Relaxed structures: GeS2

In GeS2, one Ge atom in 12 (site 2 of 2) was replaced by C, Rh or W. All runs used one cell of 36 atoms, in which the atoms and the lattice relaxed.

C substituting for Ge (site 2 of 2) in GeS2 (Fdd2), 1 in 12, relaxed in r2SCAN:
36
Lattice="-0.1495 0.0908 -8.0476 10.7751 0.1407 0.2017 -5.5325 -11.3358 0.0257" pbc="T T T"
Ge -4.163 -8.221 -7.975
S -1.025 -5.16 -7.401
S 6.088 -6.026 -7.099
S -0.594 -1.622 -6.702
S 5.657 -9.599 -6.467
Ge -2.841 -5.615 -6.167
S 0.754 -8.362 -6.041
S 4.284 -2.743 -6.024
Ge 6.488 -2.37 -5.963
Ge -1.44 -8.729 -5.921
S 7.065 -0.34 -5.278
S -2.06 -10.694 -5.091
S -2.444 -7.201 -4.665
S 7.524 -3.778 -4.592
Ge -0.212 -11.202 -3.958
S 3.473 -8.478 -3.899
Ge 1.28 -8.095 -3.894
Ge 3.84 -2.969 -3.846
S 1.613 -2.607 -3.818
S 0.706 -6.041 -3.263
S 4.351 -5.037 -3.228
S 0.247 -9.537 -2.555
S 4.958 -1.54 -2.565
S -0.674 -2.851 -2.16
Ge 2.49 -5.448 -2.07
C 1.13 -2.47 -2.034
S 6.155 -8.423 -1.85
Ge 3.931 -8.622 -1.721
S 1.514 -0.712 -1.568
S 2.054 -3.57 -0.885
S 3.273 -10.568 -0.847
S 2.927 -7.013 -0.533
S 7.223 -2.715 -0.052
S -1.819 -8.665 -0.03
Ge -1.351 -3.189 -0.042
Ge 10.705 0.073 0.097

C substituting for Ge (site 2 of 2) in GeS2 (Fdd2), 1 in 12, relaxed in PBEsol:
36
Lattice="-0.1666 0.0888 -8.0527 10.6222 0.1551 0.2277 -5.4696 -11.2711 0.0107" pbc="T T T"
Ge -4.141 -8.175 -7.961
S -1 -5.169 -7.427
S 5.936 -5.954 -7.103
S -0.581 -1.627 -6.713
S 5.539 -9.548 -6.42
Ge -2.825 -5.593 -6.194
S 0.746 -8.319 -6.026
S 4.196 -2.694 -6.022
Ge 6.399 -2.325 -5.953
Ge -1.452 -8.69 -5.912
S 6.999 -0.285 -5.305
S -2.093 -10.661 -5.103
S -2.462 -7.165 -4.653
S 7.419 -3.741 -4.573
Ge -0.219 -11.129 -3.979
S 3.429 -8.385 -3.875
Ge 1.228 -8.018 -3.87
Ge 3.8 -2.963 -3.839
S 1.578 -2.582 -3.824
S 4.295 -5.047 -3.258
S 0.619 -5.968 -3.244
S 4.93 -1.541 -2.561
S 0.199 -9.474 -2.536
S -0.686 -2.843 -2.181
Ge 2.434 -5.401 -2.074
C 1.102 -2.439 -2.053
S 6.069 -8.44 -1.806
Ge 3.833 -8.57 -1.687
S 1.461 -0.671 -1.653
S 2.04 -3.502 -0.897
S 3.143 -10.502 -0.806
S 2.852 -6.946 -0.497
Ge -1.315 -3.193 -0.052
S -1.771 -8.588 -0.027
S 7.103 -2.712 -0.042
Ge 10.546 0.095 0.11

C substituting for Ge (site 2 of 2) in GeS2 (Fdd2), 1 in 12, relaxed in HSE06:
36
Lattice="-0.1611 0.0815 -8.2793 10.6742 0.1629 0.2253 -5.503 -11.3836 0.0044" pbc="T T T"
Ge -4.108 -8.278 -8.217
S -1.051 -5.166 -7.639
S 6.007 -6.075 -7.309
S -0.628 -1.619 -6.96
S 5.598 -9.658 -6.724
Ge -2.844 -5.651 -6.397
Ge -1.409 -8.75 -6.099
S 0.791 -8.398 -6.148
S 4.163 -2.727 -6.117
Ge 6.37 -2.372 -6.106
S 6.992 -0.356 -5.42
S -2.06 -10.707 -5.278
S -2.43 -7.215 -4.872
S 7.415 -3.807 -4.778
Ge -0.242 -11.24 -4.121
S 3.48 -8.499 -3.95
Ge 1.284 -8.135 -3.994
Ge 3.752 -2.962 -3.935
S 1.523 -2.639 -3.845
S 0.686 -6.088 -3.368
S 4.29 -5.021 -3.321
S 0.222 -9.592 -2.701
S 4.881 -1.516 -2.695
Ge 2.445 -5.467 -2.163
S -0.729 -2.842 -2.161
C 1.077 -2.496 -2.063
Ge 3.916 -8.627 -1.769
S 6.143 -8.432 -1.844
S 1.506 -0.762 -1.587
S 3.235 -10.563 -0.896
S 1.994 -3.617 -0.944
S 2.893 -7.013 -0.609
S -1.743 -8.684 0.015
Ge -1.384 -3.19 -0.038
S 7.082 -2.704 0.027
Ge 10.61 0.091 0.081

Rh substituting for Ge (site 2 of 2) in GeS2 (Fdd2), 1 in 12, spin-polarized, relaxed in r2SCAN:
36
Lattice="-0.1049 -0.0761 -8.3637 10.5655 -0.1296 0.1464 -5.1517 -11.335 -0.1839" pbc="T T T"
Ge 5.353 -11.421 -8.384
Ge -1.181 -3.072 -8.311
S 6.278 -6.233 -7.734
S -0.683 -5.14 -7.619
S 5.741 -9.7 -6.999
S -0.336 -1.595 -6.869
S 4.343 -3.101 -6.557
Ge -2.552 -5.696 -6.535
Ge -1.198 -8.888 -6.411
S 1.004 -8.61 -6.311
Ge 6.516 -2.733 -6.22
S -1.849 -10.958 -5.837
S -2.276 -7.42 -5.135
S 6.897 -0.823 -5.12
S 7.507 -4.226 -4.916
Ge 3.636 -3.514 -4.513
S 1.459 -3.261 -4.369
Ge 4.929 -0.22 -4.265
S 3.531 -8.878 -4.113
Ge 1.345 -8.46 -4.114
S 4.29 -5.483 -3.76
S 0.724 -6.481 -3.306
S 0.155 -9.956 -2.948
S 4.201 -1.946 -2.945
Ge 2.603 -5.784 -2.303
Rh 1.721 -2.238 -2.337
S 6.306 -8.505 -2.141
Ge 4.111 -8.873 -1.962
S -0.526 -2.567 -2.038
S 1.893 -0.334 -1.169
S 3.574 -10.853 -1.119
S 2.273 -4.01 -1.015
S 3.128 -7.295 -0.743
S -1.485 -8.485 -0.207
Ge 6.882 -8.224 -0.006
S 7.284 -2.722 0.033

Rh substituting for Ge (site 2 of 2) in GeS2 (Fdd2), 1 in 12, spin-polarized, relaxed in PBEsol:
36
Lattice="-0.1193 -0.077 -8.2931 10.4472 -0.1393 0.1648 -5.0828 -11.252 -0.194" pbc="T T T"
Ge 5.283 -11.366 -8.312
Ge -1.111 -3.068 -8.222
S 6.164 -6.171 -7.672
S -0.634 -5.162 -7.608
S 5.685 -9.658 -6.893
S -0.283 -1.597 -6.758
Ge -2.518 -5.671 -6.509
S 4.295 -3.08 -6.524
Ge -1.206 -8.854 -6.381
S 1.002 -8.59 -6.292
Ge 6.469 -2.716 -6.151
S -1.863 -10.936 -5.855
S -2.272 -7.39 -5.084
S 6.854 -0.811 -5.041
S 7.454 -4.216 -4.845
Ge 3.608 -3.528 -4.476
S 1.426 -3.282 -4.283
Ge 4.849 -0.23 -4.245
S 3.477 -8.826 -4.07
Ge 1.293 -8.395 -4.09
S 4.283 -5.489 -3.711
S 0.677 -6.396 -3.314
S 0.068 -9.867 -2.927
S 4.15 -1.956 -2.896
Ge 2.56 -5.733 -2.279
Rh 1.754 -2.175 -2.317
S 6.219 -8.491 -2.124
S -0.482 -2.399 -1.996
Ge 4.018 -8.828 -1.907
S 1.904 -0.264 -1.197
S 3.463 -10.794 -1.036
S 2.223 -3.951 -0.987
S 3.049 -7.235 -0.691
S -1.447 -8.385 -0.244
Ge 6.793 -8.169 0.007
S 7.249 -2.725 0.031

Rh substituting for Ge (site 2 of 2) in GeS2 (Fdd2), 1 in 12, spin-polarized, relaxed in HSE06:
36
Lattice="-0.1174 -0.0876 -8.5056 10.534 -0.1249 0.1648 -5.1417 -11.3606 -0.2101" pbc="T T T"
Ge -1.22 -3.076 -8.457
S 6.26 -6.278 -7.884
S -0.705 -5.135 -7.762
S 5.727 -9.75 -7.161
S -0.381 -1.597 -7.023
Ge -2.564 -5.717 -6.691
S 4.266 -3.09 -6.622
Ge -1.178 -8.903 -6.519
S 1.026 -8.641 -6.38
Ge 6.449 -2.752 -6.32
S -1.849 -10.957 -5.929
S -2.274 -7.426 -5.278
S 6.852 -0.861 -5.2
S 7.435 -4.266 -5.042
Ge 3.58 -3.505 -4.571
S 1.404 -3.27 -4.378
Ge 4.905 -0.222 -4.337
S 3.555 -8.882 -4.152
Ge 1.362 -8.496 -4.181
S 4.249 -5.474 -3.838
S 0.717 -6.529 -3.367
S 0.178 -10.007 -3.034
S 4.152 -1.94 -3.018
Ge 2.583 -5.798 -2.375
Rh 1.691 -2.246 -2.372
S 6.33 -8.527 -2.141
Ge 4.13 -8.874 -1.998
S -0.551 -2.569 -2.041
S 3.581 -10.851 -1.16
S 1.893 -0.378 -1.164
S 2.246 -4.027 -1.081
S 3.138 -7.286 -0.806
S -1.438 -8.512 -0.179
Ge -3.64 -8.131 -0.167
Ge 5.442 -11.371 -0.047
S 7.22 -2.728 0.073

W substituting for Ge (site 2 of 2) in GeS2 (Fdd2), 1 in 12, relaxed in r2SCAN:
36
Lattice="0.1122 -0.0732 -7.1002 12.0044 -0.0614 -0.1084 -5.9384 -11.3623 -0.0403" pbc="T T T"
S 7.205 -6.33 -6.512
S 0.297 -2.048 -6.468
S -1.127 -5.202 -6.4
S 6.876 -9.905 -5.927
S 0.839 -8.439 -5.768
S 5.326 -2.996 -5.619
Ge -1.333 -8.828 -5.454
Ge 9.051 -5.806 -5.377
Ge 7.505 -2.688 -5.317
S -1.661 -10.937 -4.822
S 7.971 -0.667 -4.508
S 3.814 -8.692 -4.025
S -2.312 -7.461 -3.976
S 8.406 -4.213 -3.95
Ge 1.644 -8.296 -3.693
S 2.276 -2.963 -3.682
Ge 0.126 -11.422 -3.562
Ge 4.513 -3.147 -3.537
S 1.278 -6.232 -2.974
S 4.99 -5.181 -2.741
S 6.745 -8.406 -2.267
S -0.638 -3.133 -2.33
S 0.677 -9.702 -2.25
S 5.389 -1.65 -2.119
Ge 4.581 -8.85 -1.943
S 1.747 -0.244 -1.77
Ge 3.085 -5.753 -1.74
W 1.389 -2.531 -1.625
S 4.212 -10.923 -1.194
S 3.615 -7.51 -0.461
S -2.238 -8.527 -0.432
Ge 10.33 -3.214 -0.379
Ge -5.769 -11.268 -0.286
S 2.454 -4.129 -0.336
S 8.159 -2.634 -0.304
Ge 7.59 -8.267 -0.198

W substituting for Ge (site 2 of 2) in GeS2 (Fdd2), 1 in 12, relaxed in PBEsol:
36
Lattice="0.1444 -0.0786 -7.0085 11.9962 -0.0572 -0.1617 -5.9374 -11.2374 -0.0227" pbc="T T T"
S 7.227 -6.169 -6.564
S 0.465 -2.054 -6.399
S -1.064 -5.146 -6.242
S 6.929 -9.761 -5.862
S 0.815 -8.344 -5.745
S 5.343 -2.943 -5.586
Ge -1.354 -8.747 -5.405
Ge 9.054 -5.72 -5.352
Ge 7.525 -2.639 -5.252
S -1.675 -10.868 -4.794
S 7.99 -0.613 -4.443
S 3.779 -8.651 -4.032
S -2.379 -7.427 -3.915
S 8.402 -4.169 -3.871
Ge 1.622 -8.195 -3.669
S 2.301 -2.988 -3.654
Ge 0.115 -11.293 -3.512
Ge 4.547 -3.136 -3.501
S 1.306 -6.097 -3.012
S 5.042 -5.174 -2.709
S 6.703 -8.336 -2.323
S -0.594 -3.088 -2.312
S 0.62 -9.549 -2.2
S 5.404 -1.646 -2.064
Ge 4.546 -8.8 -1.947
S 1.789 -0.226 -1.801
Ge 3.105 -5.699 -1.734
W 1.422 -2.501 -1.606
S 4.22 -10.878 -1.182
S -2.253 -8.41 -0.488
S 3.562 -7.481 -0.454
Ge 10.35 -3.144 -0.393
Ge -5.71 -11.131 -0.27
Ge 7.573 -8.132 -0.267
S 2.504 -4.076 -0.307
S 8.146 -2.595 -0.326
